Relaxed structures: PbSiAs2

In PbSiAs2, every Si atom was replaced by Ge or Sn. Each began in the structure of PbSiAs2, and the atoms and the lattice relaxed within its symmetry.

PbSiAs2 (R3m), unstable to distortion according to a learned potential, relaxed in PBE (SIESTA):
{"group": "R3m", "cell": {"a": 4.547, "c": 19.31}, "sites": [["As", "3a", 0, 0, 0.0266], ["As", "3a", 0, 0, 0.4865], ["Pb", "3a", 0, 0, 0.8767], ["Si", "3a", 0, 0, 0.3602]]}

PbGeAs2 (R3m), unstable to distortion according to a learned potential, relaxed in PBEsol (VASP) (doubtful):
{"group": "R3m", "cell": {"a": 4.564, "c": 18.354}, "sites": [["As", "3a", 0, 0, 0.5074], ["As", "3a", 0, 0, 0.9741], ["Ge", "3a", 0, 0, 0.6435], ["Pb", "3a", 0, 0, 0.125]]}

PbGeAs2 (R3m), unstable to distortion according to a learned potential, relaxed in PBE (SIESTA):
{"group": "R3m", "cell": {"a": 4.674, "c": 19.044}, "sites": [["As", "3a", 0, 0, 0.0248], ["As", "3a", 0, 0, 0.4922], ["Ge", "3a", 0, 0, 0.3578], ["Pb", "3a", 0, 0, 0.8752]]}

PbSnAs2 (R3m), unstable to distortion according to a learned potential, relaxed in PBEsol (VASP) (doubtful):
{"group": "R3m", "cell": {"a": 4.783, "c": 17.914}, "sites": [["As", "3a", 0, 0, 0.0239], ["As", "3a", 0, 0, 0.5036], ["Pb", "3a", 0, 0, 0.869], ["Sn", "3a", 0, 0, 0.3535]]}

PbSnAs2 (R3m), unstable to distortion according to a learned potential, relaxed in PBE (SIESTA):
{"group": "R3m", "cell": {"a": 4.891, "c": 18.902}, "sites": [["As", "3a", 0, 0, 0.0213], ["As", "3a", 0, 0, 0.5017], ["Pb", "3a", 0, 0, 0.8703], ["Sn", "3a", 0, 0, 0.3568]]}

PbGeAs2 (R3m), held on the lattice of PbSiAs2, relaxed in PBEsol (VASP) (doubtful):
{"group": "R3m", "cell": {"a": 4.419, "c": 18.869}, "sites": [["As", "3a", 0, 0, 0.0299], ["As", "3a", 0, 0, 0.4868], ["Ge", "3a", 0, 0, 0.3542], ["Pb", "3a", 0, 0, 0.8791]]}

PbGeAs2 (R3m), held on the lattice of PbSiAs2, relaxed in PBE (SIESTA):
{"group": "R3m", "cell": {"a": 4.547, "c": 19.31}, "sites": [["As", "3a", 0, 0, 0.0257], ["As", "3a", 0, 0, 0.4896], ["Ge", "3a", 0, 0, 0.3571], ["Pb", "3a", 0, 0, 0.8776]]}
